Relaxed structures: TiPd2

In TiPd2, one Ti atom in 9 was replaced by Na, Cu or Sn. All runs used one cell of 27 atoms, in which the atoms and the lattice relaxed.

Na substituting for Ti in TiPd2 (I4/mmm), 1 in 9, relaxed in r2SCAN:
{"group": "I4/mmm", "cell": {"a": 9.694, "c": 8.823}, "sites": [["Na", "2a", 0, 0, 0], ["Pd", "4e", 0, 0, 0.3447], ["Pd", "16m", 0.1722, 0.1722, 0.1572], ["Pd", "16n", 0, 0.334, 0.3444], ["Ti", "8h", 0.1665, 0.1665, 0.5], ["Ti", "8i", 0, 0.3315, 0]]}

Na substituting for Ti in TiPd2 (I4/mmm), 1 in 9, relaxed in PBEsol:
{"group": "I4/mmm", "cell": {"a": 9.649, "c": 8.715}, "sites": [["Na", "2a", 0, 0, 0], ["Pd", "4e", 0, 0, 0.3448], ["Pd", "16m", 0.1718, 0.1718, 0.1584], ["Pd", "16n", 0, 0.3342, 0.3438], ["Ti", "8h", 0.1667, 0.1667, 0.5], ["Ti", "8i", 0, 0.3314, 0]]}

Na substituting for Ti in TiPd2 (I4/mmm), 1 in 9, relaxed in r2SCAN+SOC:
{"group": "I4/mmm", "cell": {"a": 9.692, "c": 8.825}, "sites": [["Na", "2a", 0, 0, 0], ["Pd", "4e", 0, 0, 0.3446], ["Pd", "16m", 0.1721, 0.1721, 0.1573], ["Pd", "16n", 0, 0.334, 0.3444], ["Ti", "8h", 0.1666, 0.1666, 0.5], ["Ti", "8i", 0, 0.3316, 0]]}

Na substituting for Ti in TiPd2 (I4/mmm), 1 in 9, relaxed in HSE06:
{"group": "I4/mmm", "cell": {"a": 9.627, "c": 8.928}, "sites": [["Na", "2a", 0, 0, 0], ["Pd", "4e", 0, 0, 0.3467], ["Pd", "16m", 0.1723, 0.1723, 0.1559], ["Pd", "16n", 0, 0.3343, 0.3461], ["Ti", "8h", 0.1665, 0.1665, 0.5], ["Ti", "8i", 0, 0.3319, 0]]}

Cu substituting for Ti in TiPd2 (I4/mmm), 1 in 9, relaxed in r2SCAN:
{"group": "I4/mmm", "cell": {"a": 9.639, "c": 8.76}, "sites": [["Cu", "2a", 0, 0, 0], ["Pd", "4e", 0, 0, 0.3447], ["Pd", "16m", 0.1674, 0.1674, 0.1586], ["Pd", "16n", 0, 0.3354, 0.3449], ["Ti", "8h", 0.1683, 0.1683, 0.5], ["Ti", "8i", 0, 0.328, 0]]}

Cu substituting for Ti in TiPd2 (I4/mmm), 1 in 9, relaxed in PBEsol:
{"group": "I4/mmm", "cell": {"a": 9.597, "c": 8.65}, "sites": [["Cu", "2a", 0, 0, 0], ["Pd", "4e", 0, 0, 0.3441], ["Pd", "16m", 0.1672, 0.1672, 0.1595], ["Pd", "16n", 0, 0.3355, 0.3442], ["Ti", "8h", 0.1683, 0.1683, 0.5], ["Ti", "8i", 0, 0.328, 0]]}

Cu substituting for Ti in TiPd2 (I4/mmm), 1 in 9, relaxed in r2SCAN+SOC:
{"group": "I4/mmm", "cell": {"a": 9.638, "c": 8.759}, "sites": [["Cu", "2a", 0, 0, 0], ["Pd", "4e", 0, 0, 0.3446], ["Pd", "16m", 0.1674, 0.1674, 0.1587], ["Pd", "16n", 0, 0.3354, 0.3448], ["Ti", "8h", 0.1683, 0.1683, 0.5], ["Ti", "8i", 0, 0.3281, 0]]}

Cu substituting for Ti in TiPd2 (I4/mmm), 1 in 9, relaxed in HSE06:
{"group": "I4/mmm", "cell": {"a": 9.562, "c": 8.891}, "sites": [["Cu", "2a", 0, 0, 0], ["Pd", "4e", 0, 0, 0.3467], ["Pd", "16m", 0.168, 0.168, 0.157], ["Pd", "16n", 0, 0.3353, 0.3466], ["Ti", "8h", 0.1681, 0.1681, 0.5], ["Ti", "8i", 0, 0.3281, 0]]}

Sn substituting for Ti in TiPd2 (I4/mmm), 1 in 9, relaxed in r2SCAN:
{"group": "I4/mmm", "cell": {"a": 9.762, "c": 8.713}, "sites": [["Pd", "4e", 0, 0, 0.3446], ["Pd", "16m", 0.1711, 0.1711, 0.1594], ["Pd", "16n", 0, 0.334, 0.3438], ["Sn", "2a", 0, 0, 0], ["Ti", "8h", 0.1668, 0.1668, 0.5], ["Ti", "8i", 0, 0.3338, 0]]}

Sn substituting for Ti in TiPd2 (I4/mmm), 1 in 9, relaxed in PBEsol:
{"group": "I4/mmm", "cell": {"a": 9.716, "c": 8.617}, "sites": [["Pd", "4e", 0, 0, 0.3442], ["Pd", "16m", 0.171, 0.171, 0.16], ["Pd", "16n", 0, 0.334, 0.3431], ["Sn", "2a", 0, 0, 0], ["Ti", "8h", 0.1668, 0.1668, 0.5], ["Ti", "8i", 0, 0.3338, 0]]}

Sn substituting for Ti in TiPd2 (I4/mmm), 1 in 9, relaxed in r2SCAN+SOC:
{"group": "I4/mmm", "cell": {"a": 9.764, "c": 8.708}, "sites": [["Pd", "4e", 0, 0, 0.3444], ["Pd", "16m", 0.1711, 0.1711, 0.1595], ["Pd", "16n", 0, 0.334, 0.3437], ["Sn", "2a", 0, 0, 0], ["Ti", "8h", 0.1669, 0.1669, 0.5], ["Ti", "8i", 0, 0.3339, 0]]}

Sn substituting for Ti in TiPd2 (I4/mmm), 1 in 9, relaxed in HSE06:
{"group": "I4/mmm", "cell": {"a": 9.714, "c": 8.766}, "sites": [["Pd", "4e", 0, 0, 0.3458], ["Pd", "16m", 0.1709, 0.1709, 0.1585], ["Pd", "16n", 0, 0.3339, 0.345], ["Sn", "2a", 0, 0, 0], ["Ti", "8h", 0.1669, 0.1669, 0.5], ["Ti", "8i", 0, 0.3343, 0]]}
